Relaxed structures: MnBr2

Biaxial strain was applied to MnBr2 in the (001) plane. Positive strain is tensile. The atoms and the rest of the lattice relaxed, so that the only stress is the imposed one.

MnBr2 (C2/m), -0.8% biaxial strain in the (001) plane, spin-polarized, relaxed in r2SCAN+rVV10:
{"group": "C2/m", "cell": {"a": 6.587, "b": 3.802, "c": 6.668, "beta": 109.31}, "sites": [["Br", "4i", 0.247, 0.5, 0.2426], ["Mn", "2a", 0, 0, 0]]}

MnBr2 (C2/m), -0.8% biaxial strain in the (001) plane, spin-polarized, relaxed in rVV10:
{"group": "C2/m", "cell": {"a": 6.645, "b": 3.836, "c": 6.635, "beta": 109.61}, "sites": [["Br", "4i", 0.2482, 0.5, 0.2468], ["Mn", "2a", 0, 0, 0]]}

MnBr2 (C2/m), +0.8% biaxial strain in the (001) plane, spin-polarized, relaxed in r2SCAN+rVV10:
{"group": "C2/m", "cell": {"a": 6.693, "b": 3.863, "c": 6.615, "beta": 109.81}, "sites": [["Br", "4i", 0.2465, 0.5, 0.241], ["Mn", "2a", 0, 0, 0]]}

MnBr2 (C2/m), +0.8% biaxial strain in the (001) plane, spin-polarized, relaxed in rVV10:
{"group": "C2/m", "cell": {"a": 6.752, "b": 3.898, "c": 6.578, "beta": 110.13}, "sites": [["Br", "4i", 0.2476, 0.5, 0.2452], ["Mn", "2a", 0, 0, 0]]}

MnBr2 (C2/m), +1.6% biaxial strain in the (001) plane, spin-polarized, relaxed in r2SCAN+rVV10:
{"group": "C2/m", "cell": {"a": 6.746, "b": 3.894, "c": 6.587, "beta": 110.06}, "sites": [["Br", "4i", 0.2463, 0.5, 0.2403], ["Mn", "2a", 0, 0, 0]]}

MnBr2 (C2/m), +1.6% biaxial strain in the (001) plane, spin-polarized, relaxed in rVV10:
{"group": "C2/m", "cell": {"a": 6.806, "b": 3.929, "c": 6.547, "beta": 110.4}, "sites": [["Br", "4i", 0.2474, 0.5, 0.2445], ["Mn", "2a", 0, 0, 0]]}

MnBr2 (C2/m), +1.6% biaxial strain in the (001) plane, other dimensions held, spin-polarized, relaxed in r2SCAN+rVV10:
{"group": "C2/m", "cell": {"a": 6.746, "b": 3.894, "c": 6.647, "beta": 109.85}, "sites": [["Br", "4i", 0.2455, 0.5, 0.2383], ["Mn", "2a", 0, 0, 0]]}

MnBr2 (C2/m), +1.6% biaxial strain in the (001) plane, other dimensions held, spin-polarized, relaxed in rVV10:
{"group": "C2/m", "cell": {"a": 6.806, "b": 3.929, "c": 6.615, "beta": 110.19}, "sites": [["Br", "4i", 0.2467, 0.5, 0.2424], ["Mn", "2a", 0, 0, 0]]}
